Relaxed structures: Mg3Zn4S2Se5

In Mg3Zn4S2Se5, every Zn atom was replaced by Cd or Hg. Each began in the structure of Mg3Zn4S2Se5, and the atoms and the lattice relaxed within its symmetry.

Mg3Cd4S2Se5 (R3m), held on the lattice of Mg3Zn4S2Se5, relaxed in PBE (VASP):
{"group": "R3m", "cell": {"a": 4.067, "c": 70.087}, "sites": [["Cd", "3a", 0, 0, 0.0022], ["Cd", "3a", 0, 0, 0.285], ["Cd", "3a", 0, 0, 0.5677], ["Cd", "3a", 0, 0, 0.8548], ["Mg", "3a", 0, 0, 0.1403], ["Mg", "3a", 0, 0, 0.4314], ["Mg", "3a", 0, 0, 0.7182], ["S", "3a", 0, 0, 0.1066], ["S", "3a", 0, 0, 0.5326], ["Se", "3a", 0, 0, 0.2485], ["Se", "3a", 0, 0, 0.3961], ["Se", "3a", 0, 0, 0.683], ["Se", "3a", 0, 0, 0.8181], ["Se", "3a", 0, 0, 0.9657]]}
